Mn2AsPO8 (Pc)

The starting structure is that of CoPO4 (Pc), with Co replaced by Mn, and the P on one of its sites replaced by As.

Method
VASP relaxed the atoms and the lattice in PBE+U, with PBE PAW potentials (O, P, Mn_pv, As), a 520 eV cutoff, Gaussian smearing of 0.05 eV, U = 3.9 eV on Mn d and 3×5×3 k-points along the computed cell's own vectors. r2SCAN was run once at that geometry, with no U, from the same starting spins. The spins are collinear and spin–orbit coupling is left out, so no moment has an orbital part. An atom's moment is the part within a sphere round it, so the atoms' moments needn't add up to the cell's. In a test, such moments on V to Ni lay typically 0.2 to 0.4 μB from measured ordered moments. In a test, a search of spin orders like the one below ended with antiparallel spins for three in four known antiferromagnets, and with parallel ones for seven in eight ferromagnets.

Computing times, on virtual CPUs of a shared server
Method | k-points | Work | Runs | Total CPU time
PBE+U (VASP) | 3×5×3 | 1 cell of 24 atoms, relaxed | 14 | 5.4 h
r2SCAN (VASP) | 3×5×3 | 1 cell of 24 atoms, fixed geometry | 1 | 55 min
A total includes any relaxation, mostly from another method's geometry, and further runs for band edges, spin states, other properties or references, whose cells and meshes can differ.

The PBE+U formation energy is against the pure elements, each relaxed by the same method but with no U on Mn. It includes the fitted corrections of Wang et al. (2021) that the Materials Project uses: −0.687 eV for each O and −1.668 eV for each Mn. In a test on known compounds, such values lay typically 0.05 eV per atom from measured enthalpies, and over 0.18 in one case of ten. It doesn't show whether the crystal is stable against other compounds.

Structure
The crystal is monoclinic (Pc). Its 24-atom cell in POSCAR format:
Mn2AsPO8
1.0
9.3397 0 -0.3348
0 5.0651 0
-3.2093 0 8.4486
O P Mn As
16 2 4 2
Direct
0.712 0.3382 0.5136
0.6248 0.8013 0.5462
0.1225 0.1447 0.4477
0.761 0.7028 0.3527
0.761 0.2972 0.8527
0.1894 0.7031 0.2563
0.2838 0.1997 0.2123
0.9118 0.6975 0.6489
0.712 0.6618 0.0136
0.1225 0.8553 0.9477
0.4382 0.2198 0.6448
0.4382 0.7802 0.1448
0.6248 0.1987 0.0462
0.1894 0.2969 0.7563
0.9118 0.3025 0.1489
0.2838 0.8003 0.7123
0.7528 0.364 0.0172
0.7528 0.636 0.5172
0.6441 0.8655 0.1534
0.1322 0.6462 0.777
0.1322 0.3538 0.277
0.6441 0.1345 0.6534
0.2633 0.881 0.1392
0.2633 0.119 0.6392

Spin moments in μB, in the same order of atoms:
PBE+U: −0.04 −0.02 −0.01 −0.05 −0.05 −0.04 −0.02 0.00 −0.04 −0.01 −0.01 −0.01 −0.02 −0.04 0.00 −0.02 0.03 0.03 3.94 3.88 3.88 3.94 0.04 0.04
r2SCAN: 0.00 0.01 0.02 −0.01 −0.01 −0.01 0.02 0.03 0.00 0.02 0.02 0.02 0.01 −0.01 0.03 0.02 0.03 0.03 3.77 3.71 3.71 3.77 0.05 0.05

Results
Net spin moment of the 24-atom cell: PBE+U gives 16.00 μB, r2SCAN gives 16.00 μB
Formation energy: PBE+U gives −2.027 eV/atom
Volume: PBE+U gives 16.43 Å³ per atom

In PBE+U the state given has parallel spins, and a gap at the computed k-points. Its spins started with sizes of 5 μB on Mn. The crystal was first relaxed from a start with parallel spins, and two other patterns of signs were then tried at that geometry. The first state is the one given. The nearest other had antiparallel spins that don't cancel, with a net moment of 8.00 μB for this cell, and lay 6 meV per atom of Mn above it. So small a difference leaves the true order open. The relaxation kept the symmetry of the atoms and their starting spins. Any distortions of under 0.02 Å were then averaged out.